H4MgZnO4 (C2/m)

H4MgZnO4 was derived from H2ZnO2 (P-3m1) by replacing 50% of the Zn by Mg in an ordered pattern.

We optimised the atoms and lattice with plane-wave PBE+D3(BJ) in our DFT code, keeping the symmetry. We then ran the hybrid HSE06@PBE (GPAW) on the result. For comparison we relaxed it with the machine-learned potential MACE-MPA-0+D3(BJ).

Computing times, on virtual CPUs of a shared Intel Xeon (Granite Rapids) server
Method | k-points | One run
PBE+D3(BJ) (our DFT code) | 8×8×8 | 53 s on 1 CPU
r2SCAN (VASP) | 8×8×8 | not given
HSE06@PBE (GPAW) | 5×5×5 | not given
MACE-MPA-0+D3(BJ) | n/a | under 1 s on 1 CPU
One run is the wall time to compute the 10-atom cell from scratch, at fixed geometry with those k-points, plus any analysis of its bands, orbitals and charges, which differs between methods.

The crystal is monoclinic (C2/m). Its primitive cell in POSCAR format:
H4MgZnO4
1.0
3.1849 0 0
-1.5924 2.7674 4.5903
-1.5924 -2.7521 4.581
H O Mg Zn
4 4 1 1
Direct
0.7816 0.4391 0.1241
0.28 0.9552 0.6049
0.2184 0.5609 0.8759
0.72 0.0448 0.3951
0.8872 0.559 0.2153
0.3854 0.0454 0.7253
0.1128 0.441 0.7847
0.6146 0.9546 0.2747
0 0 0
0.5 0.5 0.5

Property | Method and value
Band gap (eV) | PBE+D3(BJ) gives 3.04, HSE06@PBE gives 4.98
Formation energy (eV/atom) | PBE+D3(BJ) gives −1.472, MACE-MPA-0+D3(BJ) gives −1.635
Volume per atom (Å³) | PBE+D3(BJ) gives 8.06, MACE-MPA-0+D3(BJ) gives 8.08
Bulk modulus (GPa) | PBE+D3(BJ) gives 57, MACE-MPA-0+D3(BJ) gives 71
Harmonic-mean electron mass (m_e) | PBE+D3(BJ) gives 0.383
Shear modulus (GPa) | PBE+D3(BJ) gives 37, MACE-MPA-0+D3(BJ) gives 43

In PBE+D3(BJ) the gap is indirect; the valence edge is mainly O p.

At 0 K, PBE+D3(BJ) finds no imaginary vibration at the zone centre, though MACE-MPA-0+D3(BJ) finds it unstable, with imaginary vibration in a supercell of 20 atoms (down to 48i cm⁻¹).